Relaxed structures: ZrWC2

In ZrWC2, every C atom was replaced by Si or Ge. Each began in the structure of ZrWC2, and the atoms and the lattice relaxed within its symmetry.

ZrWC2 (P-6m2), relaxed in PBE (VASP):
{"group": "P-6m2", "cell": {"a": 3.124, "c": 5.438}, "sites": [["C", "2i", "2/3", "1/3", 0.2708], ["W", "1d", "1/3", "2/3", 0.5], ["Zr", "1a", 0, 0, 0]]}

ZrWC2 (P-6m2), relaxed in LDA (GPAW):
{"group": "P-6m2", "cell": {"a": 3.073, "c": 5.353}, "sites": [["C", "2i", "2/3", "1/3", 0.2709], ["W", "1d", "1/3", "2/3", 0.5], ["Zr", "1a", 0, 0, 0]]}

ZrWSi2 (P-6m2), relaxed in LDA (GPAW):
{"group": "P-6m2", "cell": {"a": 3.86, "c": 5.167}, "sites": [["Si", "2i", "2/3", "1/3", 0.2774], ["W", "1d", "1/3", "2/3", 0.5], ["Zr", "1a", 0, 0, 0]]}

ZrWGe2 (P-6m2), unstable to distortion according to a learned potential, relaxed in LDA (GPAW):
{"group": "P-6m2", "cell": {"a": 3.88, "c": 5.436}, "sites": [["Ge", "2i", "2/3", "1/3", 0.2719], ["W", "1d", "1/3", "2/3", 0.5], ["Zr", "1a", 0, 0, 0]]}
